Relaxed structures: CrNbF6

In CrNbF6, the spins of the Cr atoms were started parallel, alternating in sign from one plane of Cr to the next, or absent. The atoms, the lattice and the sizes of the moments relaxed in each state.

CrNbF6 (P4/mmm), spins ferromagnetic, unstable to distortion according to a learned potential, relaxed in r2SCAN (VASP):
{"group": "P4/mmm", "cell": {"a": 4.005, "c": 7.929}, "sites": [["Cr", "1c", 0.5, 0.5, 0], ["F", "2e", 0, 0.5, 0.5], ["F", "2f", 0, 0.5, 0], ["F", "2h", 0.5, 0.5, 0.2451], ["Nb", "1d", 0.5, 0.5, 0.5]]}

CrNbF6 (P4/mmm), spins ferromagnetic, unstable to distortion according to a learned potential, relaxed in PBEsol (Quantum ESPRESSO):
{"group": "P4/mmm", "cell": {"a": 3.987, "c": 7.897}, "sites": [["Cr", "1c", 0.5, 0.5, 0], ["F", "2e", 0, 0.5, 0.5], ["F", "2f", 0, 0.5, 0], ["F", "2h", 0.5, 0.5, 0.2475], ["Nb", "1d", 0.5, 0.5, 0.5]]}

CrNbF6 (P4/mmm), spins ferromagnetic, unstable to distortion according to a learned potential, relaxed in mBEEF (VASP):
{"group": "P4/mmm", "cell": {"a": 4.005, "c": 7.931}, "sites": [["Cr", "1c", 0.5, 0.5, 0], ["F", "2e", 0, 0.5, 0.5], ["F", "2f", 0, 0.5, 0], ["F", "2h", 0.5, 0.5, 0.2459], ["Nb", "1d", 0.5, 0.5, 0.5]]}

CrNbF6 (P4/mmm), no spin, relaxed in r2SCAN (VASP):
{"group": "P4/mmm", "cell": {"a": 3.971, "c": 7.808}, "sites": [["Cr", "1c", 0.5, 0.5, 0], ["F", "2e", 0, 0.5, 0.5], ["F", "2f", 0, 0.5, 0], ["F", "2h", 0.5, 0.5, 0.2485], ["Nb", "1d", 0.5, 0.5, 0.5]]}

CrNbF6 (P4/mmm), no spin, relaxed in PBEsol (Quantum ESPRESSO):
{"group": "P4/mmm", "cell": {"a": 3.948, "c": 7.762}, "sites": [["Cr", "1c", 0.5, 0.5, 0], ["F", "2e", 0, 0.5, 0.5], ["F", "2f", 0, 0.5, 0], ["F", "2h", 0.5, 0.5, 0.2456], ["Nb", "1d", 0.5, 0.5, 0.5]]}

CrNbF6 (P4/mmm), no spin, relaxed in mBEEF (VASP):
{"group": "P4/mmm", "cell": {"a": 3.978, "c": 7.822}, "sites": [["Cr", "1c", 0.5, 0.5, 0], ["F", "2e", 0, 0.5, 0.5], ["F", "2f", 0, 0.5, 0], ["F", "2h", 0.5, 0.5, 0.2519], ["Nb", "1d", 0.5, 0.5, 0.5]]}

CrNbF6 (P4/mmm), no spin, relaxed in optB88-vdW (SIESTA):
{"group": "P4/mmm", "cell": {"a": 3.983, "c": 7.84}, "sites": [["Cr", "1c", 0.5, 0.5, 0], ["F", "2e", 0, 0.5, 0.5], ["F", "2f", 0, 0.5, 0], ["F", "2h", 0.5, 0.5, 0.2462], ["Nb", "1d", 0.5, 0.5, 0.5]]}
